Relaxed structures: ScInO3

One point defect at a time was put into ScInO3: Sc-on-In antisite; Sc interstitial; In interstitial. The perfect cell has 40 atoms. Its lattice was held, and the atoms relaxed.

A neutral Sc interstitial in ScInO3 (R32), 40-atom cell, relaxed in PBEsol (VASP):
41
Lattice="5.4076 3.1221 -4.8231 0 6.2441 4.8231 5.4076 -3.1221 4.8231" pbc="T T T"
Sc 5.478 3.042 -3.298
O 3.798 2.97 -2.085
Sc 5.547 6.174 -0.969
In 8.178 1.589 -0.915
In 2.765 1.525 -0.508
O 7.305 3.355 -0.174
O 6.903 0.162 -0.063
O 5.021 7.876 -0.111
O 10.026 1.221 0.044
O 4.347 4.832 0.036
O 1.613 -0.035 0.072
O 4.696 1.319 0.068
O 1.993 3.313 0.061
In 5.443 3.139 0.798
Sc 8.163 4.637 1.152
Sc 5.495 -0.01 1.535
Sc 2.738 4.687 1.518
O 3.582 -0.177 2.331
O 6.344 1.677 2.339
O 3.819 3.1 2.326
O 6.523 7.718 2.337
O 0.862 1.652 2.357
O 9.139 3.17 2.43
O 0.871 4.494 2.353
O 6.435 4.577 2.424
O 9.009 6.177 2.404
O 6.443 -1.449 2.687
O 3.482 6.2 2.707
Sc 2.755 1.525 3.075
Sc 8.147 1.502 3.321
Sc 5.448 6.261 3.315
In 5.403 3.05 3.905
In 8.202 4.646 3.865
O 4.297 1.411 4.644
O 2.015 2.885 4.64
O 7.271 2.696 4.77
O 4.766 4.821 4.867
In 5.449 -0.075 5.617
In 2.785 4.619 5.623
In 8.195 4.697 6.321
Sc 5.554 3.034 8.129

A neutral In interstitial in ScInO3 (R32), 40-atom cell, relaxed in PBEsol (VASP):
{"group": "R3", "cell": {"a": 10.815, "c": 14.469}, "sites": [["In", "3a", 0, 0, 0.13], ["In", "3a", 0, 0, 0.7652], ["In", "3a", 0, 0, 0.9349], ["In", "9b", 0.0089, 0.5041, 0.1035], ["In", "9b", 0.1634, 0.3336, 0.2223], ["O", "9b", 0.0106, 0.3631, 0.5026], ["O", "9b", 0.0143, 0.1819, 0.3274], ["O", "9b", 0.0167, 0.6787, 0.3277], ["O", "9b", 0.0172, 0.169, 0.0192], ["O", "9b", 0.0213, 0.8101, 0.8286], ["O", "9b", 0.1491, 0.1352, 0.4865], ["O", "9b", 0.1645, 0.0058, 0.6657], ["O", "9b", 0.1667, 0.6896, 0.8372], ["Sc", "3a", 0, 0, 0.3781], ["Sc", "3a", 0, 0, 0.5785], ["Sc", "9b", 0.0021, 0.5048, 0.6051], ["Sc", "9b", 0.165, 0.8269, 0.7285]]}
